Relaxed structures: InS

Biaxial strain was applied to InS in the (100) plane. Positive strain is tensile. The atoms and the rest of the lattice relaxed, so that the only stress is the imposed one.

InS (Pnnm), relaxed in vdW-DF2 (VASP):
{"group": "Pnnm", "cell": {"a": 4.996, "b": 10.964, "c": 4.114}, "sites": [["In", "4g", 0.1195, 0.121, 0], ["S", "4g", 0.0562, 0.6549, 0]]}

InS (Pnnm), -1.2% biaxial strain in the (100) plane, relaxed in r2SCAN (VASP):
{"group": "Pnnm", "cell": {"a": 4.833, "b": 10.523, "c": 3.914}, "sites": [["In", "4g", 0.1281, 0.1189, 0], ["S", "4g", 0.0438, 0.6551, 0]]}

InS (Pnnm), -1.2% biaxial strain in the (100) plane, relaxed in PBEsol (Quantum ESPRESSO) (doubtful: it relaxed to a cell whose proportions differ from the given one's by over 8%):
{"group": "Pnnm", "cell": {"a": 4.479, "b": 10.567, "c": 3.907}, "sites": [["In", "4g", 0.126, 0.1195, 0], ["S", "4g", 0.0099, 0.6497, 0]]}

InS (Pnnm), -1.2% biaxial strain in the (100) plane, relaxed in vdW-DF2 (VASP):
{"group": "Pnnm", "cell": {"a": 5.11, "b": 10.833, "c": 4.066}, "sites": [["In", "4g", 0.1221, 0.1207, 0], ["S", "4g", 0.0584, 0.6547, 0]]}

InS (Pnnm), -2.4% biaxial strain in the (100) plane, relaxed in r2SCAN (VASP):
{"group": "Pnnm", "cell": {"a": 4.948, "b": 10.395, "c": 3.867}, "sites": [["In", "4g", 0.1313, 0.1184, 0], ["S", "4g", 0.0455, 0.6549, 0]]}

InS (Pnnm), -2.4% biaxial strain in the (100) plane, relaxed in PBEsol (Quantum ESPRESSO):
{"group": "Pnnm", "cell": {"a": 4.601, "b": 10.439, "c": 3.86}, "sites": [["In", "4g", 0.1318, 0.1187, 0], ["S", "4g", 0.0121, 0.6495, 0]]}

InS (Pnnm), -2.4% biaxial strain in the (100) plane, relaxed in vdW-DF2 (VASP):
{"group": "Pnnm", "cell": {"a": 5.232, "b": 10.702, "c": 4.016}, "sites": [["In", "4g", 0.1247, 0.1204, 0], ["S", "4g", 0.0611, 0.6546, 0]]}

InS (Pnnm), -3.6% biaxial strain in the (100) plane, relaxed in r2SCAN (VASP):
{"group": "Pnnm", "cell": {"a": 5.068, "b": 10.267, "c": 3.819}, "sites": [["In", "4g", 0.1338, 0.118, 0], ["S", "4g", 0.0481, 0.6549, 0]]}

InS (Pnnm), -3.6% biaxial strain in the (100) plane, relaxed in PBEsol (Quantum ESPRESSO):
{"group": "Pnnm", "cell": {"a": 4.724, "b": 10.31, "c": 3.812}, "sites": [["In", "4g", 0.1367, 0.118, 0], ["S", "4g", 0.0143, 0.6494, 0]]}

InS (Pnnm), -3.6% biaxial strain in the (100) plane, relaxed in vdW-DF2 (VASP):
{"group": "Pnnm", "cell": {"a": 5.353, "b": 10.57, "c": 3.967}, "sites": [["In", "4g", 0.1263, 0.1201, 0], ["S", "4g", 0.0642, 0.6546, 0]]}

InS (Pnnm), -3.6% biaxial strain in the (100) plane, other dimensions held, relaxed in r2SCAN (VASP):
{"group": "Pnnm", "cell": {"a": 4.715, "b": 10.267, "c": 3.819}, "sites": [["In", "4g", 0.1401, 0.1169, 0], ["S", "4g", 0.0152, 0.6513, 0]]}

InS (Pnnm), -3.6% biaxial strain in the (100) plane, other dimensions held, relaxed in PBEsol (Quantum ESPRESSO) (doubtful: it relaxed to a cell whose proportions differ from the given one's by over 8%):
{"group": "Pnnm", "cell": {"a": 4.364, "b": 10.31, "c": 3.812}, "sites": [["In", "4g", 0.1315, 0.119, 0], ["S", "4g", 0.0147, 0.3545, 0]]}

InS (Pnnm), -3.6% biaxial strain in the (100) plane, other dimensions held, relaxed in vdW-DF2 (VASP):
{"group": "Pnnm", "cell": {"a": 4.995, "b": 10.57, "c": 3.967}, "sites": [["In", "4g", 0.134, 0.1186, 0], ["S", "4g", 0.0327, 0.6514, 0]]}
